Computed properties of BaSr2Zn3O6 (C2)

BaSr2Zn3O6 was modelled from BaCoO2 (P3121) by replacing 66.7% of the Ba by Sr in an ordered pattern, then replacing Co by Zn.

GPAW relaxed the cell in LDA, with GPAW's LDA PAW data sets, plane waves to 800 eV, Gaussian smearing of 0.1 eV. That geometry also served for the hybrid HSE06 (our DFT code) and LAK (VASP). A copy was also relaxed with the machine-learned potential MACE-MPA-0.

Computing times, on virtual CPUs of a shared Intel Xeon (Granite Rapids) server
Method | k-points | One run
LDA (GPAW) | 7×7×5 | 9.6 min on 8 CPUs
LAK (VASP) | 7×7×5 | not given
HSE06 (our DFT code) | 4×4×3 | not given
MACE-MPA-0 | n/a | under 1 s on 1 CPU
One run is the wall time to compute the 12-atom cell from scratch, at fixed geometry with those k-points, plus any analysis of its bands, orbitals and charges, which differs between methods.

The crystal is monoclinic, C2 (No. 5), with a = 9.855 Å, b = 5.617 Å, c = 6.464 Å, β = 91.2°. Its sites are O 4c (0.055, 0.655, 0.297), 4c (0.223, 0.102, 0.059), 4c (0.153, 0.252, 0.612); Zn 4c (0.205, 0.793, 0.166), 2b (0, 0.408, 1/2); Sr 4c (0.329, 0.322, 0.348); Ba 2a (0, 0.345, 0). Ba has 4 O at 2.61 to 2.64 Å; Sr has 5 O at 2.43 to 2.71 Å; Zn has 4 O at 1.88 to 1.99 Å.

Property | Method and value
Band gap (eV) | LDA gives 2.33, HSE06 gives 4.04, LAK gives 3.04
Formation energy (eV/atom) | LDA gives −2.358
Volume per atom (Å³) | LDA gives 14.91, MACE-MPA-0 gives 16.44
Bulk modulus (GPa) | MACE-MPA-0 gives 82
Harmonic-mean electron mass (m_e) | LDA gives 0.366
Harmonic-mean hole mass (m_e) | LDA gives 2.20

In LDA the gap is direct; the valence edge is mainly O p and Zn d; the conduction edge is mainly Zn s and O s. r2SCAN in our DFT code has no result, as it didn't converge within the allowed steps.

At 0 K, revPBE in our DFT code finds no imaginary vibration at the zone centre.